Relaxed structures: Cd5Hg3S8

Biaxial strain was applied to Cd5Hg3S8 in the (11-20) plane. Positive strain is tensile. The atoms and the rest of the lattice relaxed, so that the only stress is the imposed one.

Cd5Hg3S8 (P3m1), relaxed in r2SCAN (VASP):
{"group": "P3m1", "cell": {"a": 4.181, "c": 27.198}, "sites": [["Cd", "1a", 0, 0, 0.3748], ["Cd", "1a", 0, 0, 0.6253], ["Cd", "1a", 0, 0, 0.8737], ["Cd", "1c", "2/3", "1/3", 0.2506], ["Cd", "1c", "2/3", "1/3", 0.7496], ["Hg", "1a", 0, 0, 0.1259], ["Hg", "1c", "2/3", "1/3", 0.5008], ["Hg", "1c", "2/3", "1/3", 0.9994], ["S", "1a", 0, 0, 0.2206], ["S", "1a", 0, 0, 0.4688], ["S", "1a", 0, 0, 0.7193], ["S", "1a", 0, 0, 0.9677], ["S", "1c", "2/3", "1/3", 0.094], ["S", "1c", "2/3", "1/3", 0.3446], ["S", "1c", "2/3", "1/3", 0.5954], ["S", "1c", "2/3", "1/3", 0.8435]]}

Cd5Hg3S8 (P3m1), relaxed in PBEsol (VASP):
{"group": "P3m1", "cell": {"a": 4.145, "c": 26.973}, "sites": [["Cd", "1a", 0, 0, 0.3748], ["Cd", "1a", 0, 0, 0.6254], ["Cd", "1a", 0, 0, 0.8738], ["Cd", "1c", "2/3", "1/3", 0.2507], ["Cd", "1c", "2/3", "1/3", 0.7497], ["Hg", "1a", 0, 0, 0.1258], ["Hg", "1c", "2/3", "1/3", 0.5007], ["Hg", "1c", "2/3", "1/3", 0.9994], ["S", "1a", 0, 0, 0.2205], ["S", "1a", 0, 0, 0.4688], ["S", "1a", 0, 0, 0.7193], ["S", "1a", 0, 0, 0.9678], ["S", "1c", "2/3", "1/3", 0.094], ["S", "1c", "2/3", "1/3", 0.3446], ["S", "1c", "2/3", "1/3", 0.5952], ["S", "1c", "2/3", "1/3", 0.8436]]}

Cd5Hg3S8 (P3m1), -1.6% biaxial strain in the (11-20) plane, relaxed in r2SCAN (VASP):
{"group": "Cm", "cell": {"a": 7.126, "b": 4.262, "c": 26.763, "beta": 90.0}, "sites": [["Cd", "2a", 0.1671, 0.5, 0.7491], ["Cd", "2a", 0.1677, 0.5, 0.2501], ["Cd", "2a", 0.499, 0.5, 0.6248], ["Cd", "2a", 0.4996, 0.5, 0.8731], ["Cd", "2a", 0.4996, 0.5, 0.3743], ["Hg", "2a", 0.167, 0.5, 0.9988], ["Hg", "2a", 0.1673, 0.5, 0.5001], ["Hg", "2a", 0.499, 0.5, 0.1253], ["S", "2a", 0.006, 0, 0.7199], ["S", "2a", 0.0064, 0, 0.9682], ["S", "2a", 0.0066, 0, 0.2212], ["S", "2a", 0.0068, 0, 0.4694], ["S", "2a", 0.1596, 0.5, 0.0946], ["S", "2a", 0.1601, 0.5, 0.596], ["S", "2a", 0.1607, 0.5, 0.8441], ["S", "2a", 0.1607, 0.5, 0.3452]]}

Cd5Hg3S8 (P3m1), -1.6% biaxial strain in the (11-20) plane, relaxed in PBEsol (VASP):
{"group": "Cm", "cell": {"a": 7.064, "b": 4.223, "c": 26.541, "beta": 90.0}, "sites": [["Cd", "2a", 0.1674, 0.5, 0.7492], ["Cd", "2a", 0.1677, 0.5, 0.2502], ["Cd", "2a", 0.4991, 0.5, 0.6249], ["Cd", "2a", 0.4993, 0.5, 0.3743], ["Cd", "2a", 0.4994, 0.5, 0.8732], ["Hg", "2a", 0.1668, 0.5, 0.9987], ["Hg", "2a", 0.1671, 0.5, 0.5001], ["Hg", "2a", 0.4995, 0.5, 0.1253], ["S", "2a", 0.0061, 0, 0.9682], ["S", "2a", 0.0062, 0, 0.7199], ["S", "2a", 0.0064, 0, 0.4694], ["S", "2a", 0.0064, 0, 0.2211], ["S", "2a", 0.1603, 0.5, 0.0945], ["S", "2a", 0.1604, 0.5, 0.5958], ["S", "2a", 0.1606, 0.5, 0.3452], ["S", "2a", 0.1606, 0.5, 0.8441]]}

Cd5Hg3S8 (P3m1), -0.8% biaxial strain in the (11-20) plane, relaxed in r2SCAN (VASP):
{"group": "Cm", "cell": {"a": 7.184, "b": 4.221, "c": 26.981, "beta": 90.0}, "sites": [["Cd", "2a", 0.1668, 0.5, 0.7493], ["Cd", "2a", 0.1671, 0.5, 0.2504], ["Cd", "2a", 0.4997, 0.5, 0.6251], ["Cd", "2a", 0.4999, 0.5, 0.8734], ["Cd", "2a", 0.4999, 0.5, 0.3745], ["Hg", "2a", 0.1665, 0.5, 0.9991], ["Hg", "2a", 0.1667, 0.5, 0.5005], ["Hg", "2a", 0.4998, 0.5, 0.1256], ["S", "2a", 0.0029, 0, 0.7196], ["S", "2a", 0.0029, 0, 0.9679], ["S", "2a", 0.0031, 0, 0.4691], ["S", "2a", 0.0031, 0, 0.2209], ["S", "2a", 0.1635, 0.5, 0.0943], ["S", "2a", 0.1637, 0.5, 0.5956], ["S", "2a", 0.1639, 0.5, 0.8438], ["S", "2a", 0.1639, 0.5, 0.3449]]}

Cd5Hg3S8 (P3m1), -0.8% biaxial strain in the (11-20) plane, relaxed in PBEsol (VASP):
{"group": "Cm", "cell": {"a": 7.122, "b": 4.183, "c": 26.757, "beta": 90.0}, "sites": [["Cd", "2a", 0.1669, 0.5, 0.7494], ["Cd", "2a", 0.167, 0.5, 0.2504], ["Cd", "2a", 0.4998, 0.5, 0.6251], ["Cd", "2a", 0.4999, 0.5, 0.3746], ["Cd", "2a", 0.4999, 0.5, 0.8735], ["Hg", "2a", 0.1665, 0.5, 0.9991], ["Hg", "2a", 0.1667, 0.5, 0.5004], ["Hg", "2a", 0.4999, 0.5, 0.1256], ["S", "2a", 0.0028, 0, 0.968], ["S", "2a", 0.0029, 0, 0.7196], ["S", "2a", 0.003, 0, 0.2208], ["S", "2a", 0.003, 0, 0.4691], ["S", "2a", 0.1636, 0.5, 0.0942], ["S", "2a", 0.1638, 0.5, 0.5955], ["S", "2a", 0.1639, 0.5, 0.3449], ["S", "2a", 0.1639, 0.5, 0.8438]]}

Cd5Hg3S8 (P3m1), +0.8% biaxial strain in the (11-20) plane, relaxed in r2SCAN (VASP):
{"group": "Cm", "cell": {"a": 7.3, "b": 4.143, "c": 27.416, "beta": 90.0}, "sites": [["Cd", "2a", 0, 0, 0.1261], ["Cd", "2a", 0.0001, 0, 0.6249], ["Cd", "2a", 0.3334, 0, 0.2502], ["Cd", "2a", 0.3336, 0, 0.7492], ["Cd", "2a", 0.4999, 0.5, 0.3745], ["Hg", "2a", 0.0003, 0, 0.8739], ["Hg", "2a", 0.3328, 0, 0.0002], ["Hg", "2a", 0.333, 0, 0.499], ["S", "2a", 0.0024, 0, 0.0326], ["S", "2a", 0.0026, 0, 0.281], ["S", "2a", 0.0026, 0, 0.5314], ["S", "2a", 0.0028, 0, 0.7797], ["S", "2a", 0.3307, 0, 0.9062], ["S", "2a", 0.3307, 0, 0.4049], ["S", "2a", 0.3308, 0, 0.1568], ["S", "2a", 0.3309, 0, 0.6556]]}

Cd5Hg3S8 (P3m1), +0.8% biaxial strain in the (11-20) plane, relaxed in PBEsol (VASP):
{"group": "Cm", "cell": {"a": 7.237, "b": 4.107, "c": 27.189, "beta": 90.0}, "sites": [["Cd", "2a", 0.0001, 0, 0.1259], ["Cd", "2a", 0.0002, 0, 0.6249], ["Cd", "2a", 0.3333, 0, 0.2501], ["Cd", "2a", 0.3334, 0, 0.7491], ["Cd", "2a", 0.5, 0.5, 0.3744], ["Hg", "2a", 0.0002, 0, 0.8739], ["Hg", "2a", 0.3328, 0, 0.0003], ["Hg", "2a", 0.3331, 0, 0.4991], ["S", "2a", 0.0024, 0, 0.0324], ["S", "2a", 0.0025, 0, 0.2809], ["S", "2a", 0.0026, 0, 0.5314], ["S", "2a", 0.0026, 0, 0.7798], ["S", "2a", 0.3307, 0, 0.9062], ["S", "2a", 0.3308, 0, 0.4051], ["S", "2a", 0.3309, 0, 0.1567], ["S", "2a", 0.331, 0, 0.6556]]}

Cd5Hg3S8 (P3m1), +1.6% biaxial strain in the (11-20) plane, relaxed in r2SCAN (VASP):
{"group": "Cm", "cell": {"a": 7.358, "b": 4.106, "c": 27.634, "beta": 90.0}, "sites": [["Cd", "2a", 0.0001, 0, 0.3742], ["Cd", "2a", 0.0003, 0, 0.1258], ["Cd", "2a", 0.0005, 0, 0.6247], ["Cd", "2a", 0.3333, 0, 0.2499], ["Cd", "2a", 0.3335, 0, 0.7489], ["Hg", "2a", 0.0009, 0, 0.8736], ["Hg", "2a", 0.332, 0, 0], ["Hg", "2a", 0.3324, 0, 0.4987], ["S", "2a", 0.0045, 0, 0.0328], ["S", "2a", 0.0048, 0, 0.2812], ["S", "2a", 0.0049, 0, 0.5316], ["S", "2a", 0.005, 0, 0.7799], ["S", "2a", 0.3284, 0, 0.9064], ["S", "2a", 0.3285, 0, 0.4052], ["S", "2a", 0.3287, 0, 0.157], ["S", "2a", 0.3289, 0, 0.6559]]}

Cd5Hg3S8 (P3m1), +1.6% biaxial strain in the (11-20) plane, relaxed in PBEsol (VASP):
{"group": "Cm", "cell": {"a": 7.294, "b": 4.071, "c": 27.405, "beta": 90.0}, "sites": [["Cd", "2a", 0, 0, 0.3742], ["Cd", "2a", 0.0003, 0, 0.1257], ["Cd", "2a", 0.0004, 0, 0.6247], ["Cd", "2a", 0.3333, 0, 0.2499], ["Cd", "2a", 0.3335, 0, 0.7489], ["Hg", "2a", 0.0008, 0, 0.8736], ["Hg", "2a", 0.3321, 0, 0], ["Hg", "2a", 0.3325, 0, 0.4988], ["S", "2a", 0.0044, 0, 0.0326], ["S", "2a", 0.0048, 0, 0.5316], ["S", "2a", 0.0049, 0, 0.2812], ["S", "2a", 0.005, 0, 0.78], ["S", "2a", 0.3285, 0, 0.4053], ["S", "2a", 0.3285, 0, 0.9065], ["S", "2a", 0.3288, 0, 0.1569], ["S", "2a", 0.3288, 0, 0.6559]]}

Cd5Hg3S8 (P3m1), +1.6% biaxial strain in the (11-20) plane, other dimensions held, relaxed in r2SCAN (VASP):
{"group": "Cm", "cell": {"a": 7.358, "b": 4.181, "c": 27.634, "beta": 90.0}, "sites": [["Cd", "2a", 0, 0, 0.3745], ["Cd", "2a", 0.0001, 0, 0.1261], ["Cd", "2a", 0.0002, 0, 0.625], ["Cd", "2a", 0.3333, 0, 0.2502], ["Cd", "2a", 0.3334, 0, 0.7492], ["Hg", "2a", 0.0002, 0, 0.8739], ["Hg", "2a", 0.3328, 0, 0.0003], ["Hg", "2a", 0.3331, 0, 0.4991], ["S", "2a", 0.0021, 0, 0.0325], ["S", "2a", 0.0022, 0, 0.2809], ["S", "2a", 0.0023, 0, 0.7796], ["S", "2a", 0.0023, 0, 0.5314], ["S", "2a", 0.3309, 0, 0.9061], ["S", "2a", 0.3311, 0, 0.4049], ["S", "2a", 0.3312, 0, 0.1567], ["S", "2a", 0.3313, 0, 0.6556]]}

Cd5Hg3S8 (P3m1), +1.6% biaxial strain in the (11-20) plane, other dimensions held, relaxed in PBEsol (VASP):
{"group": "Cm", "cell": {"a": 7.294, "b": 4.145, "c": 27.405, "beta": 90.0}, "sites": [["Cd", "2a", 0.0001, 0, 0.3745], ["Cd", "2a", 0.0002, 0, 0.126], ["Cd", "2a", 0.0003, 0, 0.625], ["Cd", "2a", 0.3332, 0, 0.2501], ["Cd", "2a", 0.3333, 0, 0.7492], ["Hg", "2a", 0.0002, 0, 0.874], ["Hg", "2a", 0.3328, 0, 0.0003], ["Hg", "2a", 0.333, 0, 0.4991], ["S", "2a", 0.0021, 0, 0.0324], ["S", "2a", 0.0021, 0, 0.2809], ["S", "2a", 0.0022, 0, 0.7798], ["S", "2a", 0.0023, 0, 0.5313], ["S", "2a", 0.331, 0, 0.9062], ["S", "2a", 0.3312, 0, 0.405], ["S", "2a", 0.3313, 0, 0.1566], ["S", "2a", 0.3314, 0, 0.6556]]}
